Relaxed structures: SrAg5

Biaxial strain was applied to SrAg5 in the (11-20) plane. Positive strain is tensile. The atoms and the rest of the lattice relaxed, so that the only stress is the imposed one.

SrAg5 (P6/mmm), relaxed in r2SCAN (our DFT code):
{"group": "P6/mmm", "cell": {"a": 5.689, "c": 4.627}, "sites": [["Ag", "2c", "1/3", "2/3", 0], ["Ag", "3g", 0, 0.5, 0.5], ["Sr", "1a", 0, 0, 0]]}

SrAg5 (P6/mmm), relaxed in optB88-vdW (VASP):
{"group": "P6/mmm", "cell": {"a": 5.695, "c": 4.675}, "sites": [["Ag", "2c", "1/3", "2/3", 0], ["Ag", "3g", 0, 0.5, 0.5], ["Sr", "1a", 0, 0, 0]]}

SrAg5 (P6/mmm), relaxed in SCAN+rVV10 (VASP):
{"group": "P6/mmm", "cell": {"a": 5.645, "c": 4.595}, "sites": [["Ag", "2c", "1/3", "2/3", 0], ["Ag", "3g", 0, 0.5, 0.5], ["Sr", "1a", 0, 0, 0]]}

SrAg5 (P6/mmm), -3% biaxial strain in the (11-20) plane, relaxed in r2SCAN (our DFT code):
{"group": "Cmmm", "cell": {"a": 5.909, "b": 9.558, "c": 4.488}, "sites": [["Ag", "2c", 0, 0.5, 0.5], ["Ag", "4f", 0.25, 0.25, 0.5], ["Ag", "4i", 0, 0.3334, 0], ["Sr", "2a", 0, 0, 0]]}

SrAg5 (P6/mmm), -3% biaxial strain in the (11-20) plane, relaxed in PBEsol (our DFT code):
{"group": "Cmmm", "cell": {"a": 5.829, "b": 9.43, "c": 4.446}, "sites": [["Ag", "2c", 0, 0.5, 0.5], ["Ag", "4f", 0.25, 0.25, 0.5], ["Ag", "4i", 0, 0.3331, 0], ["Sr", "2a", 0, 0, 0]]}

SrAg5 (P6/mmm), -3% biaxial strain in the (11-20) plane, relaxed in optB88-vdW (VASP):
{"group": "Cmmm", "cell": {"a": 5.915, "b": 9.567, "c": 4.535}, "sites": [["Ag", "2c", 0, 0.5, 0.5], ["Ag", "4f", 0.25, 0.25, 0.5], ["Ag", "4i", 0, 0.3335, 0], ["Sr", "2a", 0, 0, 0]]}

SrAg5 (P6/mmm), -3% biaxial strain in the (11-20) plane, relaxed in SCAN+rVV10 (VASP):
{"group": "Cmmm", "cell": {"a": 5.861, "b": 9.483, "c": 4.458}, "sites": [["Ag", "2c", 0, 0.5, 0.5], ["Ag", "4f", 0.25, 0.25, 0.5], ["Ag", "4i", 0, 0.3333, 0], ["Sr", "2a", 0, 0, 0]]}

SrAg5 (P6/mmm), -3% biaxial strain in the (11-20) plane, relaxed in HSE06 (our DFT code):
{"group": "Cmmm", "cell": {"a": 5.98, "b": 9.688, "c": 4.514}, "sites": [["Ag", "2c", 0, 0.5, 0.5], ["Ag", "4f", 0.25, 0.25, 0.5], ["Ag", "4i", 0, 0.3332, 0], ["Sr", "2a", 0, 0, 0]]}

SrAg5 (P6/mmm), -1.5% biaxial strain in the (11-20) plane, relaxed in r2SCAN (our DFT code):
{"group": "Cmmm", "cell": {"a": 5.796, "b": 9.706, "c": 4.558}, "sites": [["Ag", "2c", 0, 0.5, 0.5], ["Ag", "4f", 0.25, 0.25, 0.5], ["Ag", "4i", 0, 0.3337, 0], ["Sr", "2a", 0, 0, 0]]}

SrAg5 (P6/mmm), -1.5% biaxial strain in the (11-20) plane, relaxed in PBEsol (our DFT code):
{"group": "Cmmm", "cell": {"a": 5.718, "b": 9.576, "c": 4.515}, "sites": [["Ag", "2c", 0, 0.5, 0.5], ["Ag", "4f", 0.25, 0.25, 0.5], ["Ag", "4i", 0, 0.3336, 0], ["Sr", "2a", 0, 0, 0]]}

SrAg5 (P6/mmm), -1.5% biaxial strain in the (11-20) plane, relaxed in optB88-vdW (VASP):
{"group": "Cmmm", "cell": {"a": 5.803, "b": 9.715, "c": 4.605}, "sites": [["Ag", "2c", 0, 0.5, 0.5], ["Ag", "4f", 0.25, 0.25, 0.5], ["Ag", "4i", 0, 0.3338, 0], ["Sr", "2a", 0, 0, 0]]}

SrAg5 (P6/mmm), -1.5% biaxial strain in the (11-20) plane, relaxed in SCAN+rVV10 (VASP):
{"group": "Cmmm", "cell": {"a": 5.754, "b": 9.63, "c": 4.526}, "sites": [["Ag", "2c", 0, 0.5, 0.5], ["Ag", "4f", 0.25, 0.25, 0.5], ["Ag", "4i", 0, 0.3339, 0], ["Sr", "2a", 0, 0, 0]]}

SrAg5 (P6/mmm), -1.5% biaxial strain in the (11-20) plane, relaxed in HSE06 (our DFT code):
{"group": "Cmmm", "cell": {"a": 5.86, "b": 9.838, "c": 4.584}, "sites": [["Ag", "2c", 0, 0.5, 0.5], ["Ag", "4f", 0.25, 0.25, 0.5], ["Ag", "4i", 0, 0.3337, 0], ["Sr", "2a", 0, 0, 0]]}

SrAg5 (P6/mmm), +1.5% biaxial strain in the (11-20) plane, relaxed in r2SCAN (our DFT code):
{"group": "Cmmm", "cell": {"a": 5.595, "b": 10.001, "c": 4.697}, "sites": [["Ag", "2c", 0, 0.5, 0.5], ["Ag", "4f", 0.25, 0.25, 0.5], ["Ag", "4i", 0, 0.3319, 0], ["Sr", "2a", 0, 0, 0]]}

SrAg5 (P6/mmm), +1.5% biaxial strain in the (11-20) plane, relaxed in PBEsol (our DFT code):
{"group": "Cmmm", "cell": {"a": 5.529, "b": 9.868, "c": 4.652}, "sites": [["Ag", "2c", 0, 0.5, 0.5], ["Ag", "4f", 0.25, 0.25, 0.5], ["Ag", "4i", 0, 0.3321, 0], ["Sr", "2a", 0, 0, 0]]}

SrAg5 (P6/mmm), +1.5% biaxial strain in the (11-20) plane, relaxed in optB88-vdW (VASP):
{"group": "Cmmm", "cell": {"a": 5.606, "b": 10.011, "c": 4.745}, "sites": [["Ag", "2c", 0, 0.5, 0.5], ["Ag", "4f", 0.25, 0.25, 0.5], ["Ag", "4i", 0, 0.332, 0], ["Sr", "2a", 0, 0, 0]]}

SrAg5 (P6/mmm), +1.5% biaxial strain in the (11-20) plane, relaxed in SCAN+rVV10 (VASP):
{"group": "Cmmm", "cell": {"a": 5.544, "b": 9.923, "c": 4.664}, "sites": [["Ag", "2c", 0, 0.5, 0.5], ["Ag", "4f", 0.25, 0.25, 0.5], ["Ag", "4i", 0, 0.3327, 0], ["Sr", "2a", 0, 0, 0]]}

SrAg5 (P6/mmm), +1.5% biaxial strain in the (11-20) plane, relaxed in HSE06 (our DFT code):
{"group": "Cmmm", "cell": {"a": 5.661, "b": 10.138, "c": 4.723}, "sites": [["Ag", "2c", 0, 0.5, 0.5], ["Ag", "4f", 0.25, 0.25, 0.5], ["Ag", "4i", 0, 0.3318, 0], ["Sr", "2a", 0, 0, 0]]}

SrAg5 (P6/mmm), +3% biaxial strain in the (11-20) plane, relaxed in r2SCAN (our DFT code):
{"group": "Cmmm", "cell": {"a": 5.528, "b": 10.149, "c": 4.766}, "sites": [["Ag", "2c", 0, 0.5, 0.5], ["Ag", "4f", 0.25, 0.25, 0.5], ["Ag", "4i", 0, 0.3295, 0], ["Sr", "2a", 0, 0, 0]]}

SrAg5 (P6/mmm), +3% biaxial strain in the (11-20) plane, relaxed in PBEsol (our DFT code):
{"group": "Cmmm", "cell": {"a": 5.465, "b": 10.013, "c": 4.721}, "sites": [["Ag", "2c", 0, 0.5, 0.5], ["Ag", "4f", 0.25, 0.25, 0.5], ["Ag", "4i", 0, 0.3299, 0], ["Sr", "2a", 0, 0, 0]]}

SrAg5 (P6/mmm), +3% biaxial strain in the (11-20) plane, relaxed in optB88-vdW (VASP):
{"group": "Cmmm", "cell": {"a": 5.54, "b": 10.159, "c": 4.816}, "sites": [["Ag", "2c", 0, 0.5, 0.5], ["Ag", "4f", 0.25, 0.25, 0.5], ["Ag", "4i", 0, 0.3296, 0], ["Sr", "2a", 0, 0, 0]]}

SrAg5 (P6/mmm), +3% biaxial strain in the (11-20) plane, relaxed in SCAN+rVV10 (VASP):
{"group": "Cmmm", "cell": {"a": 5.466, "b": 10.07, "c": 4.733}, "sites": [["Ag", "2c", 0, 0.5, 0.5], ["Ag", "4f", 0.25, 0.25, 0.5], ["Ag", "4i", 0, 0.3269, 0], ["Sr", "2a", 0, 0, 0]]}

SrAg5 (P6/mmm), +3% biaxial strain in the (11-20) plane, relaxed in HSE06 (our DFT code):
{"group": "Cmmm", "cell": {"a": 5.589, "b": 10.288, "c": 4.793}, "sites": [["Ag", "2c", 0, 0.5, 0.5], ["Ag", "4f", 0.25, 0.25, 0.5], ["Ag", "4i", 0, 0.3293, 0], ["Sr", "2a", 0, 0, 0]]}

SrAg5 (P6/mmm), +3% biaxial strain in the (11-20) plane, relaxed in LDA (SIESTA):
{"group": "Cmmm", "cell": {"a": 5.387, "b": 9.876, "c": 4.659}, "sites": [["Ag", "2c", 0, 0.5, 0.5], ["Ag", "4f", 0.25, 0.25, 0.5], ["Ag", "4i", 0, 0.3304, 0], ["Sr", "2a", 0, 0, 0]]}

SrAg5 (P6/mmm), +3% biaxial strain in the (11-20) plane, other dimensions held, relaxed in r2SCAN (our DFT code):
{"group": "Cmmm", "cell": {"a": 5.689, "b": 10.149, "c": 4.766}, "sites": [["Ag", "2c", 0, 0.5, 0.5], ["Ag", "4f", 0.25, 0.25, 0.5], ["Ag", "4i", 0, 0.3314, 0], ["Sr", "2a", 0, 0, 0]]}

SrAg5 (P6/mmm), +3% biaxial strain in the (11-20) plane, other dimensions held, relaxed in PBEsol (our DFT code):
{"group": "Cmmm", "cell": {"a": 5.613, "b": 10.013, "c": 4.721}, "sites": [["Ag", "2c", 0, 0.5, 0.5], ["Ag", "4f", 0.25, 0.25, 0.5], ["Ag", "4i", 0, 0.3316, 0], ["Sr", "2a", 0, 0, 0]]}

SrAg5 (P6/mmm), +3% biaxial strain in the (11-20) plane, other dimensions held, relaxed in optB88-vdW (VASP):
{"group": "Cmmm", "cell": {"a": 5.695, "b": 10.159, "c": 4.816}, "sites": [["Ag", "2c", 0, 0.5, 0.5], ["Ag", "4f", 0.25, 0.25, 0.5], ["Ag", "4i", 0, 0.3314, 0], ["Sr", "2a", 0, 0, 0]]}

SrAg5 (P6/mmm), +3% biaxial strain in the (11-20) plane, other dimensions held, relaxed in SCAN+rVV10 (VASP):
{"group": "Cmmm", "cell": {"a": 5.644, "b": 10.07, "c": 4.733}, "sites": [["Ag", "2c", 0, 0.5, 0.5], ["Ag", "4f", 0.25, 0.25, 0.5], ["Ag", "4i", 0, 0.3331, 0], ["Sr", "2a", 0, 0, 0]]}

SrAg5 (P6/mmm), +3% biaxial strain in the (11-20) plane, other dimensions held, relaxed in HSE06 (our DFT code):
{"group": "Cmmm", "cell": {"a": 5.767, "b": 10.288, "c": 4.793}, "sites": [["Ag", "2c", 0, 0.5, 0.5], ["Ag", "4f", 0.25, 0.25, 0.5], ["Ag", "4i", 0, 0.3314, 0], ["Sr", "2a", 0, 0, 0]]}
